Relaxed structures: NbPd3

Biaxial strain was applied to NbPd3 in the (110) plane. Positive strain is tensile. The atoms and the rest of the lattice relaxed, so that the only stress is the imposed one.

NbPd3 (I4/mmm), relaxed in r2SCAN (VASP):
{"group": "I4/mmm", "cell": {"a": 3.905, "c": 8.028}, "sites": [["Nb", "2a", 0, 0, 0], ["Pd", "2b", 0, 0, 0.5], ["Pd", "4d", 0, 0.5, 0.25]]}

NbPd3 (I4/mmm), -3% biaxial strain in the (110) plane, relaxed in r2SCAN (VASP):
{"group": "Fmmm", "cell": {"a": 5.357, "b": 5.685, "c": 7.787}, "sites": [["Nb", "4a", 0, 0, 0], ["Pd", "4b", 0, 0, 0.5], ["Pd", "8f", 0.25, 0.25, 0.25]]}

NbPd3 (I4/mmm), -3% biaxial strain in the (110) plane, relaxed in PBEsol (GPAW):
{"group": "Fmmm", "cell": {"a": 5.32, "b": 5.642, "c": 7.721}, "sites": [["Nb", "4a", 0, 0, 0], ["Pd", "4b", 0, 0, 0.5], ["Pd", "8f", 0.25, 0.25, 0.25]]}

NbPd3 (I4/mmm), -1.5% biaxial strain in the (110) plane, relaxed in r2SCAN (VASP):
{"group": "Fmmm", "cell": {"a": 5.44, "b": 5.596, "c": 7.908}, "sites": [["Nb", "4a", 0, 0, 0], ["Pd", "4b", 0, 0, 0.5], ["Pd", "8f", 0.25, 0.25, 0.25]]}

NbPd3 (I4/mmm), -1.5% biaxial strain in the (110) plane, relaxed in PBEsol (GPAW):
{"group": "Fmmm", "cell": {"a": 5.402, "b": 5.556, "c": 7.84}, "sites": [["Nb", "4a", 0, 0, 0], ["Pd", "4b", 0, 0, 0.5], ["Pd", "8f", 0.25, 0.25, 0.25]]}

NbPd3 (I4/mmm), +1.5% biaxial strain in the (110) plane, relaxed in r2SCAN (VASP):
{"group": "Fmmm", "cell": {"a": 5.46, "b": 5.606, "c": 8.149}, "sites": [["Nb", "4a", 0, 0, 0], ["Pd", "4b", 0, 0, 0.5], ["Pd", "8f", 0.25, 0.25, 0.25]]}

NbPd3 (I4/mmm), +1.5% biaxial strain in the (110) plane, relaxed in PBEsol (GPAW):
{"group": "Fmmm", "cell": {"a": 5.425, "b": 5.567, "c": 8.079}, "sites": [["Nb", "4a", 0, 0, 0], ["Pd", "4b", 0, 0, 0.5], ["Pd", "8f", 0.25, 0.25, 0.25]]}

NbPd3 (I4/mmm), +3% biaxial strain in the (110) plane, relaxed in r2SCAN (VASP):
{"group": "Fmmm", "cell": {"a": 5.409, "b": 5.688, "c": 8.269}, "sites": [["Nb", "4a", 0, 0, 0], ["Pd", "4b", 0, 0, 0.5], ["Pd", "8f", 0.25, 0.25, 0.25]]}

NbPd3 (I4/mmm), +3% biaxial strain in the (110) plane, relaxed in PBEsol (GPAW):
{"group": "Fmmm", "cell": {"a": 5.375, "b": 5.649, "c": 8.198}, "sites": [["Nb", "4a", 0, 0, 0], ["Pd", "4b", 0, 0, 0.5], ["Pd", "8f", 0.25, 0.25, 0.25]]}

NbPd3 (I4/mmm), +3% biaxial strain in the (110) plane, other dimensions held, relaxed in r2SCAN (VASP):
{"group": "Fmmm", "cell": {"a": 5.523, "b": 5.688, "c": 8.269}, "sites": [["Nb", "4a", 0, 0, 0], ["Pd", "4b", 0, 0, 0.5], ["Pd", "8f", 0.25, 0.25, 0.25]]}

NbPd3 (I4/mmm), +3% biaxial strain in the (110) plane, other dimensions held, relaxed in PBEsol (GPAW):
{"group": "Fmmm", "cell": {"a": 5.485, "b": 5.649, "c": 8.198}, "sites": [["Nb", "4a", 0, 0, 0], ["Pd", "4b", 0, 0, 0.5], ["Pd", "8f", 0.25, 0.25, 0.25]]}
